Relaxed structures: CaZr4Zn5

Films of CaZr4Zn5 were cut with (110) or (101) faces. Each has the bulk's composition, and bare surfaces. Indices refer to the conventional cell of the ordered crystal (P4/mmm). On the cubic axes of the simpler crystal in which Ca and Zr aren't told apart, (110) is of the type {110} and (101) is of the type {510}. The in-plane lattice was held at the bulk's, and all atoms relaxed.

CaZr4Zn5 (P4/mmm), relaxed in r2SCAN+D3(BJ) (our DFT code):
{"group": "P4/mmm", "cell": {"a": 3.36, "c": 16.745}, "sites": [["Ca", "1a", 0, 0, 0], ["Zn", "1d", 0.5, 0.5, 0.5], ["Zn", "2h", 0.5, 0.5, 0.1192], ["Zn", "2h", 0.5, 0.5, 0.3071], ["Zr", "2g", 0, 0, 0.2086], ["Zr", "2g", 0, 0, 0.4034]]}

CaZr4Zn5 (P4/mmm), relaxed in vdW-DF-C09 (SIESTA):
{"group": "P4/mmm", "cell": {"a": 3.357, "c": 16.506}, "sites": [["Ca", "1a", 0, 0, 0], ["Zn", "1d", 0.5, 0.5, 0.5], ["Zn", "2h", 0.5, 0.5, 0.1202], ["Zn", "2h", 0.5, 0.5, 0.308], ["Zr", "2g", 0, 0, 0.2098], ["Zr", "2g", 0, 0, 0.4039]]}

The (110) surface of CaZr4Zn5 (P4/mmm), 9.5 Å film, relaxed in r2SCAN+D3(BJ) (our DFT code):
40
Lattice="16.7435 0 0 0 4.7516 0 0 0 20.1179" pbc="T T F"
Ca 0 2.376 5.986
Zn 8.372 0 6.185
Zn 5.161 0 6.37
Zn 11.582 0 6.37
Zn 2.209 0 6.542
Zn 14.534 0 6.542
Zr 6.862 2.376 6.471
Zr 9.882 2.376 6.471
Zr 3.731 2.376 6.832
Zr 13.013 2.376 6.832
Ca 0 0 8.723
Zr 6.806 0 8.695
Zr 9.937 0 8.695
Zn 1.83 2.376 8.798
Zn 14.913 2.376 8.798
Zr 3.547 0 9.008
Zr 13.196 0 9.008
Zn 5.392 2.376 8.997
Zn 8.372 2.376 9.008
Zn 11.351 2.376 8.997
Zn 5.392 0 11.121
Zn 8.372 0 11.11
Zn 11.351 0 11.121
Zr 3.547 2.376 11.11
Zr 13.196 2.376 11.11
Zn 1.83 0 11.319
Zn 14.913 0 11.319
Ca 0 2.376 11.395
Zr 6.806 2.376 11.423
Zr 9.937 2.376 11.423
Zr 3.731 0 13.286
Zr 13.013 0 13.286
Zr 6.862 0 13.646
Zr 9.882 0 13.646
Zn 2.209 2.376 13.576
Zn 14.534 2.376 13.576
Zn 5.161 2.376 13.748
Zn 11.582 2.376 13.748
Zn 8.372 2.376 13.933
Ca 0 0 14.132

The (110) surface of CaZr4Zn5 (P4/mmm), 9.5 Å film, relaxed in vdW-DF-C09 (SIESTA):
40
Lattice="16.5052 0 0 0 4.7475 0 0 0 20.1179" pbc="T T F"
Zn 8.253 0 5.995
Ca 0 2.374 6.103
Zn 5.091 0 6.264
Zn 11.414 0 6.264
Zr 6.811 2.374 6.532
Zr 9.695 2.374 6.532
Zn 2.18 0 6.566
Zn 14.325 0 6.566
Zr 3.743 2.374 6.927
Zr 12.762 2.374 6.927
Zr 6.736 0 8.581
Zr 9.769 0 8.581
Ca 0 0 8.739
Zn 1.788 2.374 8.831
Zn 14.717 2.374 8.831
Zr 3.554 0 9.009
Zr 12.951 0 9.009
Zn 5.422 2.374 9.086
Zn 8.253 2.374 9.12
Zn 11.083 2.374 9.086
Zn 5.422 0 11.032
Zn 8.253 0 10.998
Zn 11.083 0 11.032
Zr 3.554 2.374 11.108
Zr 12.951 2.374 11.108
Zn 1.788 0 11.287
Zn 14.717 0 11.287
Ca 0 2.374 11.379
Zr 6.736 2.374 11.536
Zr 9.769 2.374 11.536
Zr 3.743 0 13.191
Zr 12.762 0 13.191
Zr 6.811 0 13.586
Zr 9.695 0 13.586
Zn 2.18 2.374 13.552
Zn 14.325 2.374 13.552
Zn 5.091 2.374 13.854
Zn 11.414 2.374 13.854
Ca 0 0 14.015
Zn 8.253 2.374 14.122

The (101) surface of CaZr4Zn5 (P4/mmm), 9.9 Å film, relaxed in r2SCAN (our DFT code):
30
Lattice="17.1907 0 0 0 3.3825 0 0 0 22.2342" pbc="T T F"
Zn 2.059 1.691 6.522
Zr 9.727 0 6.823
Zn 4.745 1.691 7.248
Zr 12.893 0 7.28
Ca 16.662 0 7.51
Zn 7.612 1.691 7.606
Zr 2.844 0 8.53
Zn 11.074 1.691 8.623
Zn 14.372 1.691 8.885
Zr 5.962 0 9.171
Zr 9.088 0 9.767
Zn 0.917 1.691 9.764
Zr 12.517 0 10.438
Zn 4.026 1.691 10.62
Ca 15.848 0 11.117
Zn 7.253 1.691 11.117
Zn 10.48 1.691 11.615
Zr 1.989 0 11.796
Zr 5.418 0 12.468
Zn 13.589 1.691 12.471
Zr 8.544 0 13.063
Zn 0.134 1.691 13.349
Zn 3.432 1.691 13.611
Zr 11.662 0 13.704
Zn 6.894 1.691 14.628
Ca 15.034 0 14.724
Zr 1.613 0 14.955
Zn 9.761 1.691 14.987
Zr 4.779 0 15.411
Zn 12.447 1.691 15.712

The (101) surface of CaZr4Zn5 (P4/mmm), 9.9 Å film, relaxed in PBEsol (our DFT code):
30
Lattice="16.9813 0 0 0 3.3554 0 0 0 22.2342" pbc="T T F"
Zn 2.048 1.678 6.606
Zr 9.651 0 6.859
Zr 12.735 0 7.345
Zn 4.698 1.678 7.265
Ca 16.453 0 7.521
Zn 7.502 1.678 7.585
Zr 2.84 0 8.609
Zn 10.94 1.678 8.674
Zn 14.229 1.678 8.931
Zr 5.897 0 9.188
Zr 8.956 0 9.75
Zn 0.876 1.678 9.755
Zr 12.365 0 10.457
Zn 4.017 1.678 10.66
Ca 15.655 0 11.117
Zn 7.165 1.678 11.117
Zn 10.312 1.678 11.574
Zr 1.964 0 11.778
Zr 5.374 0 12.485
Zn 13.453 1.678 12.479
Zr 8.433 0 13.046
Zn 0.1 1.678 13.303
Zr 11.489 0 13.625
Zn 3.389 1.678 13.56
Zn 6.827 1.678 14.649
Ca 14.857 0 14.714
Zr 1.594 0 14.89
Zn 9.631 1.678 14.969
Zr 4.678 0 15.375
Zn 12.281 1.678 15.628

The (101) surface of CaZr4Zn5 (P4/mmm), 9.9 Å film, relaxed in r2SCAN+D3(BJ) (our DFT code):
30
Lattice="17.0773 0 0 0 3.3599 0 0 0 22.2342" pbc="T T F"
Zn 2.052 1.68 6.524
Zr 9.677 0 6.815
Zn 4.724 1.68 7.241
Zr 12.826 0 7.278
Ca 16.55 0 7.51
Zn 7.558 1.68 7.594
Zr 2.828 0 8.539
Zn 11.013 1.68 8.632
Zn 14.291 1.68 8.901
Zr 5.924 0 9.175
Zr 9.026 0 9.759
Zn 0.896 1.68 9.762
Zr 12.444 0 10.445
Zn 4.004 1.68 10.628
Ca 15.744 0 11.117
Zn 7.205 1.68 11.117
Zn 10.406 1.68 11.606
Zr 1.967 0 11.789
Zr 5.385 0 12.476
Zn 13.514 1.68 12.473
Zr 8.486 0 13.059
Zn 0.119 1.68 13.334
Zn 3.397 1.68 13.602
Zr 11.582 0 13.695
Zn 6.852 1.68 14.64
Ca 14.938 0 14.724
Zr 1.584 0 14.956
Zn 9.686 1.68 14.993
Zr 4.733 0 15.419
Zn 12.358 1.68 15.71

The (101) surface of CaZr4Zn5 (P4/mmm), 9.9 Å film, relaxed in vdW-DF-C09 (SIESTA):
30
Lattice="16.8432 0 0 0 3.357 0 0 0 22.2342" pbc="T T F"
Zn 1.985 1.678 6.62
Zr 9.634 0 6.838
Zn 4.678 1.678 7.223
Zr 12.648 0 7.265
Ca 16.285 0 7.548
Zn 7.44 1.678 7.539
Zr 2.839 0 8.616
Zn 10.902 1.678 8.707
Zn 14.07 1.678 8.937
Zr 5.854 0 9.183
Zr 8.88 0 9.719
Zn 0.885 1.678 9.728
Zr 12.277 0 10.477
Zn 3.999 1.678 10.686
Ca 15.528 0 11.117
Zn 7.106 1.678 11.117
Zn 10.214 1.678 11.549
Zr 1.936 0 11.757
Zr 5.333 0 12.515
Zn 13.328 1.678 12.506
Zr 8.358 0 13.051
Zn 0.143 1.678 13.297
Zn 3.311 1.678 13.528
Zr 11.374 0 13.618
Ca 14.771 0 14.686
Zn 6.773 1.678 14.695
Zr 1.565 0 14.969
Zn 9.534 1.678 15.011
Zr 4.579 0 15.396
Zn 12.227 1.678 15.615
